Crystal record: ScTaRuFe (F-43m)

The starting structure is a calculated one from the Alexandria database (agm001312412).

We optimised the atoms and lattice with plane-wave PBEsol in GPAW, keeping the symmetry. For comparison we relaxed it with the machine-learned potential PET-OMat-S and r2SCAN (VASP).

Computing times, on virtual CPUs of a shared Intel Xeon server
Method | k-points | One run
PBEsol (GPAW) | 10×10×10 | 1.7 min on 2 CPUs
r2SCAN-L (VASP) | 10×10×10 | not given
r2SCAN (VASP) | 10×10×10 | not given
PET-OMat-S | n/a | under 1 s on 1 CPU
One run is the wall time to compute the 4-atom cell from scratch, at fixed geometry with those k-points, plus any analysis of its bands, orbitals and charges, which differs between methods.

The properties listed below are for a state with no moment on Fe. The Fermi velocity is from interpolated bands, which at times puts it 10 to 20% too low. The density of states is a broadened average over interpolated bands, and can be 20% or more from the value at the Fermi level itself.

The crystal is cubic (F-43m). Its primitive cell in POSCAR format:
ScTaRuFe
1.0
0 3.095 3.095
3.095 0 3.095
3.095 3.095 0
Sc Fe Ru Ta
1 1 1 1
Direct
0 0 0
0.75 0.75 0.75
0.25 0.25 0.25
0.5 0.5 0.5

At 0 K, PBEsol in the program VASP finds no imaginary vibration at the zone centre.

Property | PBEsol | PET-OMat-S | r2SCAN
Formation energy (eV/atom) | −0.397 | −0.379 | −0.321
Volume per atom (Å³) | 14.82 | 15.34 | 15.16
Bulk modulus (GPa) | n/a | 182 | n/a
Density of states at E_F (states/eV per atom) | 0.25 | n/a | 0.19
Shear modulus (GPa) | n/a | 91 | n/a
Debye temperature from elasticity (K) | n/a | 396 | n/a
Highest phonon at Γ (cm⁻¹) | n/a | 274 | n/a
Mean Fermi velocity (10⁵ m/s) | 2.8 | n/a | 3.2

It has no band gap in PBEsol. With 13×13×13 k-points in place of 10×10×10, PBEsol gives a mean Fermi velocity of 3.2 × 10⁵ m/s.